Relaxed structures: Cs2CaH4

In Cs2CaH4, a fraction x of the Cs atoms was replaced by Rb. Every composition used one cell of 14 atoms with 4 of these sites, and the atoms and the lattice relaxed.

Cs2CaH4 (I4/mmm), relaxed in HSE06 (VASP):
{"group": "I4/mmm", "cell": {"a": 4.607, "c": 15.55}, "sites": [["Ca", "2a", 0, 0, 0], ["Cs", "4e", 0, 0, 0.3525], ["H", "4c", 0, 0.5, 0], ["H", "4e", 0, 0, 0.1484]]}

Cs2CaH4 (I4/mmm), relaxed in PBEsol (VASP):
{"group": "I4/mmm", "cell": {"a": 4.532, "c": 15.217}, "sites": [["Ca", "2a", 0, 0, 0], ["Cs", "4e", 0, 0, 0.3524], ["H", "4c", 0, 0.5, 0], ["H", "4e", 0, 0, 0.1499]]}

Cs3RbCa2H8 (Amm2), relaxed in PBEsol (VASP):
{"group": "Amm2", "cell": {"a": 6.381, "b": 6.38, "c": 15.07}, "sites": [["Ca", "2a", 0, 0, 0.9993], ["Ca", "2b", 0.5, 0, 0.5009], ["Cs", "2a", 0, 0, 0.3516], ["Cs", "2b", 0.5, 0, 0.1487], ["Cs", "2b", 0.5, 0, 0.8516], ["H", "2a", 0, 0, 0.1503], ["H", "2a", 0, 0, 0.8456], ["H", "2b", 0.5, 0, 0.3505], ["H", "2b", 0.5, 0, 0.6517], ["H", "8f", 0.2478, 0.2482, 0.5015], ["Rb", "2a", 0, 0, 0.6436]]}

Cs3RbCa2H8 (Amm2), relaxed in r2SCAN (VASP):
{"group": "Amm2", "cell": {"a": 6.464, "b": 6.463, "c": 15.36}, "sites": [["Ca", "2a", 0, 0, 0.9995], ["Ca", "2b", 0.5, 0, 0.5011], ["Cs", "2a", 0, 0, 0.3508], ["Cs", "2b", 0.5, 0, 0.1498], ["Cs", "2b", 0.5, 0, 0.8511], ["H", "2a", 0, 0, 0.1489], ["H", "2a", 0, 0, 0.847], ["H", "2b", 0.5, 0, 0.3523], ["H", "2b", 0.5, 0, 0.6504], ["H", "8f", 0.2476, 0.2481, 0.5017], ["Rb", "2a", 0, 0, 0.6423]]}

CsRbCaH4 (Cmcm), relaxed in r2SCAN (VASP):
{"group": "Cmcm", "cell": {"a": 6.428, "b": 15.165, "c": 6.425}, "sites": [["Ca", "4c", 0, 0.2517, 0.75], ["Cs", "4c", 0, 0.0995, 0.25], ["H", "4c", 0, 0.1016, 0.75], ["H", "4c", 0, 0.4056, 0.75], ["H", "8d", 0.25, 0.25, 0], ["Rb", "4c", 0, 0.3947, 0.25]]}

CsRb3Ca2H8 (Amm2), relaxed in PBEsol (VASP):
{"group": "Amm2", "cell": {"a": 6.316, "b": 6.315, "c": 14.747}, "sites": [["Ca", "2a", 0, 0, 0.001], ["Ca", "2b", 0.5, 0, 0.4992], ["Cs", "2a", 0, 0, 0.6496], ["H", "2a", 0, 0, 0.1563], ["H", "2a", 0, 0, 0.8484], ["H", "2b", 0.5, 0, 0.3431], ["H", "2b", 0.5, 0, 0.6548], ["H", "8f", 0.2522, 0.2482, 0.9984], ["Rb", "2a", 0, 0, 0.3532], ["Rb", "2b", 0.5, 0, 0.1469], ["Rb", "2b", 0.5, 0, 0.8538]]}

CsRb3Ca2H8 (Amm2), relaxed in r2SCAN (VASP):
{"group": "Amm2", "cell": {"a": 6.387, "b": 6.386, "c": 14.977}, "sites": [["Ca", "2a", 0, 0, 0.0008], ["Ca", "2b", 0.5, 0, 0.4989], ["Cs", "2a", 0, 0, 0.6509], ["H", "2a", 0, 0, 0.1554], ["H", "2a", 0, 0, 0.8496], ["H", "2b", 0.5, 0, 0.3436], ["H", "2b", 0.5, 0, 0.6538], ["H", "8f", 0.2524, 0.2481, 0.9983], ["Rb", "2a", 0, 0, 0.3535], ["Rb", "2b", 0.5, 0, 0.1463], ["Rb", "2b", 0.5, 0, 0.8539]]}

Rb2CaH4 (I4/mmm), relaxed in HSE06 (VASP):
{"group": "I4/mmm", "cell": {"a": 4.497, "c": 14.804}, "sites": [["Ca", "2a", 0, 0, 0], ["H", "4c", 0, 0.5, 0], ["H", "4e", 0, 0, 0.1559], ["Rb", "4e", 0, 0, 0.3521]]}
